Computed properties of InGa3Al2P3Sb2As (P1)

InGa3Al2P3Sb2As was modelled from In4Al2P3As3 (R3; itself made from InAs by substitution) by replacing 66.7% of the As by Sb in an ordered pattern, then replacing 75% of the In by Ga in an ordered pattern.

r2SCAN: meta-GGA DFT (VASP), gave the structure
HSE06: hybrid DFT (VASP), at the r2SCAN geometry

Computing times, on virtual CPUs of a shared Intel Xeon server
Method | k-points | One run
r2SCAN (VASP) | 6×6×6 | 4 min on 16 CPUs
HSE06 (VASP) | 3×3×3 | 13 min on 16 CPUs
One run is the wall time to compute the 12-atom cell from scratch, at fixed geometry with those k-points, plus any analysis of its bands, orbitals and charges, which differs between methods.

Spin-orbit coupling is left out of the properties listed below, though the crystal holds Sb. The formation energy's elemental references include orthorhombic P.

Property | r2SCAN | HSE06
Band gap (eV) | 0.54 | 0.79
Formation energy (eV/atom) | −0.366 | n/a
Volume per atom (Å³) | 24.28 | n/a
Harmonic-mean electron mass (m_e) | 0.186 | n/a

In r2SCAN the gap is direct; the valence edge is mainly Sb p and As p; the conduction edge is mainly P s, Ga s and Al s. PBEsol in the program VASP disagrees on the band gap, giving 0.11 eV. Local-orbital AM05 in the program SIESTA disagrees on the band gap, giving 0.21 eV.

At 0 K, the machine-learned potential PET-OMat-S finds no imaginary vibration at the zone centre. Its r2SCAN energy of mixing from In4Al2P3Sb2As and Ga4Al2P3Sb2As in the R3 structure is +16 meV/atom.

data_InGa3Al2P3Sb2As
_symmetry_space_group_name_H-M 'P1'
_symmetry_Int_Tables_number 1
_cell_length_a 7.055
_cell_length_b 7.06
_cell_length_c 7.877
_cell_angle_alpha 63.4
_cell_angle_beta 63.52
_cell_angle_gamma 60.13
loop_
_atom_site_label
_atom_site_fract_x
_atom_site_fract_y
_atom_site_fract_z
Al1 0.1623 0.1682 0.5077
Al2 0.8266 0.8198 0.531
P1 0.4566 0.7923 0.6192
P2 0.1271 0.4524 0.632
P3 0.7965 0.1345 0.6075
Sb1 0.6235 0.6106 0.1225
As1 0.2725 0.308 0.1348
Sb2 0.9744 0.9489 0.1387
Ga1 0.4926 0.4954 0.5114
Ga2 0.3372 0.661 0.973
Ga3 0.024 0.3336 0.9861
In1 0.6578 0.0262 0.983